Orthorhombic RbCoRhF6 from first principles

The starting structure is that of CsCuRhF6 (Imma), with Cu replaced by Co, and Cs replaced by Rb.

VASP relaxed the atoms and the lattice in PBE+U, with PBE PAW potentials (F, Co, Rb_sv, Rh_pv), a 520 eV cutoff, Gaussian smearing of 0.05 eV, U = 3.32 eV on Co d and 4×4×4 k-points along the computed cell's own vectors. r2SCAN was run once at that geometry, with no U, from the same starting spins. The spins are collinear and spin–orbit coupling is left out, so no moment has an orbital part. An atom's moment is the part within a sphere round it, so the atoms' moments needn't add up to the cell's. In a test, such moments on V to Ni lay typically 0.2 to 0.4 μB from measured ordered moments. In a test, a search of spin orders like the one below ended with antiparallel spins for three in four known antiferromagnets, and with parallel ones for seven in eight ferromagnets.

Computing times, on virtual CPUs of a shared Intel Xeon server
Method | k-points | Work | Runs | Total CPU time
PBE+U (VASP) | 4×4×4 | 1 cell of 18 atoms, relaxed | 7 | 10 h
r2SCAN (VASP) | 4×4×4 | 1 cell of 18 atoms, fixed geometry | 1 | 2.7 h
A total includes any relaxation, mostly from another method's geometry, and further runs for band edges, spin states, other properties or references, whose cells and meshes can differ.

The PBE+U formation energy is against the pure elements, each relaxed by the same method but with no U on Co. It includes the fitted corrections of Wang et al. (2021) that the Materials Project uses: −0.462 eV for each F and −1.638 eV for each Co. In a test on known compounds, such values lay typically 0.05 eV per atom from measured enthalpies, and over 0.18 in one case of ten. It doesn't show whether the crystal is stable against other compounds.

The crystal is orthorhombic (Imma). Its 18-atom cell in POSCAR format:
RbCoRhF6
1.0
-3.7146 3.6837 5.2752
3.7146 -3.6837 5.2752
3.7146 3.6837 -5.2752
F Co Rb Rh
12 2 2 2
Direct
0.826 0.076 0.75
0.4301 0.6801 0.75
0.8332 0.6771 0.7566
0.4205 0.0766 0.7434
0.8332 0.0766 0.1561
0.4205 0.6771 0.3439
0.174 0.924 0.25
0.5699 0.3199 0.25
0.1668 0.3229 0.2434
0.5795 0.9234 0.2566
0.1668 0.9234 0.8439
0.5795 0.3229 0.6561
0.5 0 0
0.5 0.5 0.5
0.8597 0.6097 0.25
0.1403 0.3903 0.75
0.5 0 0.5
0 0 0

Spin moments in μB, in the same order of atoms:
PBE+U: 0.00 0.00 −0.02 0.02 0.02 −0.02 0.00 0.00 −0.02 0.02 0.02 −0.02 2.78 −2.78 0.00 0.00 0.00 0.00
r2SCAN: 0.00 0.00 −0.03 0.03 0.03 −0.03 0.00 0.00 −0.03 0.03 0.03 −0.03 2.76 −2.76 0.00 0.00 0.00 0.00

Property | Method and value
Net spin moment of the 18-atom cell | PBE+U gives 0.00 μB, r2SCAN gives 0.00 μB
Formation energy | PBE+U gives −2.357 eV/atom
Volume | PBE+U gives 16.04 Å³ per atom

In PBE+U the state given has antiparallel spins that cancel, and a gap at the computed k-points. Its spins started with sizes of 4 μB on Co. The crystal was first relaxed from a start with parallel spins, and one other pattern of signs was then tried at that geometry. That lay 6 meV per atom of Co below the first state, so it was relaxed in its turn and is the one given. The first had parallel spins, with a net moment of 6.00 μB for this cell. So small a difference leaves the true order open. The relaxation kept the symmetry of the atoms and their starting spins. Any distortions of under 0.02 Å were then averaged out.